Relaxed structures: MnCoC2O6

Biaxial strain was applied to MnCoC2O6 in the (0001) plane. Positive strain is tensile. The atoms and the rest of the lattice relaxed, so that the only stress is the imposed one.

MnCoC2O6 (R-3), -0.75% biaxial strain in the (0001) plane, spin-polarized, relaxed in PBE (VASP):
{"group": "R-3", "cell": {"a": 4.709, "c": 15.514}, "sites": [["C", "6c", 0, 0, 0.2472], ["Co", "3b", 0, 0, 0.5], ["Mn", "3a", 0, 0, 0], ["O", "18f", 0.0046, 0.2781, 0.2477]]}

MnCoC2O6 (R-3), -1.5% biaxial strain in the (0001) plane, spin-polarized, relaxed in PBE (VASP):
{"group": "R-3", "cell": {"a": 4.673, "c": 15.64}, "sites": [["C", "6c", 0, 0, 0.2472], ["Co", "3b", 0, 0, 0.5], ["Mn", "3a", 0, 0, 0], ["O", "18f", 0.0042, 0.7245, 0.2476]]}

MnCoC2O6 (R-3), -2.25% biaxial strain in the (0001) plane, spin-polarized, relaxed in PBE (VASP):
{"group": "R-3", "cell": {"a": 4.638, "c": 15.769}, "sites": [["C", "6c", 0, 0, 0.2472], ["Co", "3b", 0, 0, 0.5], ["Mn", "3a", 0, 0, 0], ["O", "18f", 0.0039, 0.2815, 0.2476]]}

MnCoC2O6 (R-3), -2.25% biaxial strain in the (0001) plane, other dimensions held, spin-polarized, relaxed in PBE (VASP):
{"group": "R-3", "cell": {"a": 4.638, "c": 15.402}, "sites": [["C", "6c", 0, 0, 0.2473], ["Co", "3b", 0, 0, 0.5], ["Mn", "3a", 0, 0, 0], ["O", "18f", 0.004, 0.2812, 0.2477]]}
